Relaxed structures: Zn2SSe

In Zn2SSe, every Zn atom was replaced by Cd or Hg. Each began in the structure of Zn2SSe, and the atoms and the lattice relaxed within its symmetry.

Zn2SSe (Pmc21), relaxed in r2SCAN:
{"group": "Pmc2_1", "cell": {"a": 3.903, "b": 6.758, "c": 6.406}, "sites": [["S", "2b", 0.5, 0.1642, 0.875], ["Se", "2a", 0, 0.3314, 0.3741], ["Zn", "2a", 0, 0.3235, 0.9915], ["Zn", "2b", 0.5, 0.1572, 0.5095]]}

Cd2SSe (Pmc21), relaxed in r2SCAN:
{"group": "Pmc2_1", "cell": {"a": 4.252, "b": 7.361, "c": 6.922}, "sites": [["Cd", "2a", 0, 0.3252, 0.9907], ["Cd", "2b", 0.5, 0.1584, 0.508], ["S", "2b", 0.5, 0.1649, 0.8765], ["Se", "2a", 0, 0.3314, 0.3748]]}

Hg2SSe (Pmc21), relaxed in r2SCAN:
{"group": "Pmc2_1", "cell": {"a": 4.277, "b": 7.417, "c": 7.004}, "sites": [["Hg", "2a", 0, 0.3266, 0.9898], ["Hg", "2b", 0.5, 0.1589, 0.5101], ["S", "2b", 0.5, 0.1645, 0.8767], ["Se", "2a", 0, 0.331, 0.3734]]}
